W2Se3Te (Pmc21)

This crystal was modelled from Mo2Se3Te (Pmn21; itself made from MoSe2 by substitution) by replacing Mo by W, then rearranging the Se and Te atoms into a pattern of space group Pmc21.

PBE+D3(BJ): plane-wave DFT (VASP), gave the structure
HSEsol: hybrid DFT (VASP), at the PBE+D3(BJ) geometry
PET-OMat-S+D3(BJ): machine-learned potential, relaxed for itself

Computing times, on virtual CPUs of a shared server
Method | k-points | One run
PBE+D3(BJ) (VASP) | 7×2×4 | 5.1 min on 1 CPU
HSEsol (VASP) | 4×1×2 | 6.5 min on 2 CPUs
PET-OMat-S+D3(BJ) | n/a | under 1 s on 1 CPU
One run is the wall time to compute the 12-atom cell from scratch, at fixed geometry with those k-points, plus any analysis of its bands, orbitals and charges, which differs between methods.

The HSEsol k-mesh misses a band edge, which was reached by a step of 0.26 eV along the PBE+D3(BJ) bands. Spin-orbit coupling is left out of the properties listed below, though the crystal holds Te and W.

The crystal is orthorhombic (Pmc21). Its primitive cell in extended XYZ format, in Å:
12
Lattice="-3.335 0 0.0033 0 13.1331 0 -0.0058 0 -5.7644" pbc="T T T"
Se -1.671 11.574 -3.832
Se -0.005 4.974 -4.804
Se -0.005 8.329 -4.801
Se -1.669 5.007 -1.919
Se -0.001 1.763 -0.953
Se -0.001 11.541 -0.95
Te -1.669 8.55 -1.924
Te -1.671 1.983 -3.827
W -0.005 0.086 -4.815
W -1.671 6.651 -3.864
W -1.669 0.084 -1.887
W -0.001 6.652 -0.939

Band gap (eV): PBE+D3(BJ) gives 0.81, HSEsol gives 1.25
Formation energy (eV/atom): PBE+D3(BJ) gives −0.419, PET-OMat-S+D3(BJ) gives −0.424
Volume per atom (Å³): PBE+D3(BJ) gives 21.04, PET-OMat-S+D3(BJ) gives 21.26
Bulk modulus (GPa): PET-OMat-S+D3(BJ) gives 53

In PBE+D3(BJ) the gap is indirect; the valence edge is mainly W d; the conduction edge is mainly W d.

At 0 K, PET-OMat-S+D3(BJ) finds no imaginary vibration in a supercell of 24 atoms.